Relaxed structures: PuOCl

In PuOCl, a fraction x of the Cl atoms was replaced by I. Every composition used one cell of 12 atoms with 4 of these sites, and the atoms and the lattice relaxed.

PuOCl (P4/nmm), spin-polarized, relaxed in r2SCAN:
{"group": "P4/nmm", "origin": 2, "cell": {"a": 3.977, "c": 6.881}, "sites": [["Cl", "2c", 0.25, 0.25, 0.6306], ["O", "2a", 0.25, 0.75, 0], ["Pu", "2c", 0.25, 0.25, 0.179]]}

Pu4O4ICl3 (I4mm), spin-polarized, relaxed in r2SCAN:
{"group": "I4mm", "cell": {"a": 5.59, "c": 16.088}, "sites": [["Cl", "2a", 0, 0, 0.0894], ["Cl", "4b", 0, 0.5, 0.411], ["I", "2a", 0, 0, 0.56], ["O", "8c", 0.2476, 0.2476, 0.752], ["Pu", "2a", 0, 0, 0.3307], ["Pu", "2a", 0, 0, 0.8328], ["Pu", "4b", 0, 0.5, 0.1786]]}

Pu2O2ICl (P4mm), spin-polarized, relaxed in PBEsol:
{"group": "P4mm", "cell": {"a": 3.917, "c": 7.918}, "sites": [["Cl", "1b", 0.5, 0.5, 0.3218], ["I", "1a", 0, 0, 0.6314], ["O", "2c", 0, 0.5, 0.0093], ["Pu", "1a", 0, 0, 0.1623], ["Pu", "1b", 0.5, 0.5, 0.8658]]}

PuOI (P4/nmm), spin-polarized, relaxed in PBEsol:
{"group": "P4/nmm", "origin": 2, "cell": {"a": 3.946, "c": 9.205}, "sites": [["I", "2c", 0.25, 0.25, 0.676], ["O", "2a", 0.25, 0.75, 0], ["Pu", "2c", 0.25, 0.25, 0.1249]]}

PuOI (P4/nmm), spin-polarized, relaxed in r2SCAN:
{"group": "P4/nmm", "origin": 2, "cell": {"a": 4.023, "c": 9.574}, "sites": [["I", "2c", 0.25, 0.25, 0.6819], ["O", "2a", 0.25, 0.75, 0], ["Pu", "2c", 0.25, 0.25, 0.1251]]}
